La4Zn2O (I4/mmm)

La4Zn2O was derived from La4Cu2O (I4/mmm) by replacing Cu by Zn.

How was it computed?
Structure relaxed by PBEsol in a DFT program. Relaxed separately: the hybrid HSE06 and the machine-learned potential MACE-MPA-0.

Computing times, on virtual CPUs of a shared AMD EPYC server
Method | k-points | One run
PBEsol | 8×8×8 | 37 s on 1 CPU
r2SCAN | 8×8×8 | 45 s on 1 CPU
HSE12s | 7×7×7 | 44 s on 8 CPUs
HSE06 | 7×7×7 | 37 s on 8 CPUs
MACE-MPA-0 | n/a | under 1 s on 1 CPU
One run is the wall time to compute the 7-atom cell from scratch, at fixed geometry with those k-points, plus any analysis of its bands, orbitals and charges, which differs between methods.

The resistivity is only the part that phonons cause in a perfect, ordered crystal, by the Boltzmann equation with harmonic phonons and no thermal expansion. In tests, half of 74 compounds measured 1.1 to 2 times r2SCAN's value, or 1.2 to 2.1 times PBEsol's, in part from their defects. A quarter measured more, carbides often several times as much, and a few about a third less than was computed. Oxides are less sure: in IrO₂, both functionals give only about a quarter of a clean crystal's value. The mean over directions is the inverse of the mean conductivity, and is near a polycrystal's value. HSE06 tends to make a metal's bands too wide and its moments too large, so a GGA is often nearer to measurement.

Where are the atoms?
data_La4Zn2O
_symmetry_space_group_name_H-M 'I4/mmm'
_symmetry_Int_Tables_number 139
_cell_length_a 4.98
_cell_length_b 4.98
_cell_length_c 14.563
_cell_angle_alpha 90
_cell_angle_beta 90
_cell_angle_gamma 90
loop_
_atom_site_label
_atom_site_fract_x
_atom_site_fract_y
_atom_site_fract_z
O1 0 0 0
Zn1 0 0 0.3789
La1 0 0.5 0
La2 0 0 0.1791

What does the calculation predict?
Method | Formation energy (eV/atom) | Volume per atom (Å³) | Resistivity from phonons at 300 K (mean over directions), in μΩ cm | Bulk modulus (GPa)
PBEsol | −0.927 | 25.80 | 46.1 | 60
HSE06 | −0.991 | 27.19 | n/a | 57
MACE-MPA-0 | −0.981 | 26.84 | n/a | 57

It has no band gap in PBEsol, and the states at the Fermi level are mainly La d. It has none in HSE12s or HSE06 either.

What is known of its stability?
At 0 K, PBEsol finds no imaginary vibration in a supercell of 189 atoms, though MACE-MPA-0 finds a vibration that is very soft or unstable.